Relaxed structures: BiSb

The outermost plane of Sb on both faces of a (11-20) film of BiSb was replaced by As, Sn or Pb. The film has 8 atoms in its cell. They relaxed, at the in-plane lattice that an earlier step gave it.

A (11-20) film of BiSb, about 9 Å thick, relaxed in PBE (VASP):
8
Lattice="6.5138 0.0022 0 -0.3283 4.7086 0 0 0 19.7312" pbc="T T F"
Sb 1.473 0.004 6.314
Bi 4.732 4.706 6.909
Bi 1.59 2.341 8.23
Sb 4.576 2.37 8.807
Sb 1.483 0.015 10.924
Bi 4.683 4.696 11.501
Bi 1.639 2.351 12.822
Sb 4.566 2.36 13.417

A (11-20) film of BiSb, about 9 Å thick, with As for the outermost Sb, relaxed in PBE (VASP):
8
Lattice="6.5138 0.0022 0 -0.3283 4.7086 0 0 0 20.1138" pbc="T T F"
As 1.403 0.02 6.808
Bi 4.857 4.701 7.054
Bi 1.568 2.333 8.481
Sb 4.542 2.368 8.941
Sb 1.45 0.013 11.173
Bi 4.661 4.689 11.633
Bi 1.764 2.345 13.06
As 4.496 2.375 13.306

A (11-20) film of BiSb, about 9 Å thick, with Sn for the outermost Sb, relaxed in PBE (VASP):
8
Lattice="6.5138 0.0022 0 -0.3283 4.7086 0 0 0 20.1138" pbc="T T F"
Bi 4.843 0.026 6.321
Sn 1.306 4.678 7.168
Sb 4.617 2.398 8.252
Bi 1.605 2.319 9.094
Bi 4.697 4.674 11.02
Sb 1.524 0.043 11.861
Sn 4.727 2.325 12.946
Bi 1.422 2.379 13.793

A (11-20) film of BiSb, about 9 Å thick, with Pb for the outermost Sb, relaxed in PBE (VASP):
8
Lattice="6.5138 0.0022 0 -0.3283 4.7086 0 0 0 20.1138" pbc="T T F"
Pb 1.647 4.384 6.726
Bi 5.196 0.343 6.797
Sb 4.319 2.727 8.59
Bi 1.209 1.967 8.695
Bi 4.302 4.323 11.418
Sb 1.226 0.372 11.524
Bi 1.774 2.696 13.317
Pb 5.068 2.031 13.387
